Computed properties of La2TiGaO6 (R-3)

La2TiGaO6 was built from La2FeAlO6 (R-3; itself made from LaAlO3 by substitution) by replacing Fe by Ti, then replacing Al by Ga.

Method
We optimised the atoms and lattice with plane-wave PBEsol in VASP, keeping the symmetry. For comparison we relaxed it with the machine-learned potential SevenNet-l3i5.

Computing times, on virtual CPUs of a shared server
Method | k-points | One run
PBEsol (VASP) | 7×7×7 | 4.5 min on 4 CPUs
SevenNet-l3i5 | n/a | under 1 s on 1 CPU
One run is the wall time to compute the 10-atom cell from scratch, at fixed geometry with those k-points, plus any analysis of its bands, orbitals and charges, which differs between methods.

The spins were started parallel, and another order may lie lower.

Structure
{"space_group": "R-3 (No. 148, hexagonal axes)", "abc_angstrom": [5.608, 5.608, 13.13], "angles": [90, 90, 120], "sites": [["O", "18f", 0.2399, 0.3387, 0.0826], ["Ga", "3b", 0, 0, 0.5], ["Ti", "3a", 0, 0, 0], ["La", "6c", 0, 0, 0.2484]]}

Ti has 6 O at 2.01 Å; Ga has 6 O at 1.98 Å.

Properties
Band gap (eV): PBEsol gives 0.07
Formation energy (eV/atom): PBEsol gives −3.048, SevenNet-l3i5 gives −2.941
Spin moment per atom (μB): PBEsol gives 0.10
Volume per atom (Å³): PBEsol gives 11.92, SevenNet-l3i5 gives 12.33

The PBEsol gap is so narrow that the bands may be crossed or inverted.

Stability
At 0 K, SevenNet-l3i5 finds it unstable, with imaginary vibration at the zone centre (down to 53i cm⁻¹).